Orthorhombic Co2CuAgAl4 from first principles

This crystal was modelled from IrCuAl2 (Cmme) by replacing Ir by Co, then replacing 50% of the Cu by Ag in an ordered pattern.

How was it computed?
r2SCAN: meta-GGA DFT (our DFT code), gave the structure
HSE06: hybrid DFT (our DFT code), relaxed for itself
PBEsol: plane-wave DFT (our DFT code), relaxed for itself

Computing times, on virtual CPUs of a shared Intel Xeon server
Method | k-points | One run
r2SCAN (our DFT code) | 9×9×7 | 5.2 min on 1 CPU
PBEsol (our DFT code) | 9×9×7 | 3.2 min on 1 CPU
r2SCAN+rVV10 (our DFT code) | 9×9×7 | 3.2 min on 1 CPU
MS-B86bl (VASP) | 9×9×7 | not given
HSEsol (our DFT code) | 7×7×6 | 4.3 min on 4 CPUs
HSE06 (our DFT code) | 7×7×6 | 4.2 min on 4 CPUs
One run is the wall time to compute the 8-atom cell from scratch, at fixed geometry with those k-points, plus any analysis of its bands, orbitals and charges, which differs between methods.

The properties listed below are for a state with no moment on Co. HSE06 tends to make a metal's bands too wide and its moments too large, so a GGA is often nearer to measurement. The density of states is a broadened average over interpolated bands, and can be 20% or more from the value at the Fermi level itself.

Where are the atoms?
{"space_group": "C222 (No. 21)", "abc_angstrom": [5.076, 7.964, 5.115], "angles": [90, 90, 90], "sites": [["Al", "2c", 0, 0.5, 0.5], ["Al", "2d", 0, 0, 0.5], ["Al", "4k", 0.25, 0.75, 0.1914], ["Ag", "2b", 0, 0.5, 0], ["Cu", "2a", 0, 0, 0], ["Co", "4k", 0.25, 0.25, 0.3286]]}

What is known of its stability?
At 0 K, PBEsol finds no imaginary vibration at the zone centre. Its r2SCAN energy of mixing from CoCuAl2 and CoAgAl2 in the Cmme structure is +12 meV/atom.

What does the calculation predict?
Property | r2SCAN | HSE06 | PBEsol
Formation energy (eV/atom) | −0.254 | −0.176 | −0.331
Volume per atom (Å³) | 12.92 | 12.90 | 12.87
Bulk modulus (GPa) | 156 | n/a | 154
Density of states within 0.4 eV of E_F (states/eV per atom) | 0.16 | 0.11 | 0.17
Shear modulus (GPa) | 81 | n/a | 79

It has no band gap in r2SCAN, and the states at the Fermi level are mainly Co d. It has none in HSEsol or HSE06 either. The force field EAM disagrees on the volume per atom, giving 14.84 Å³.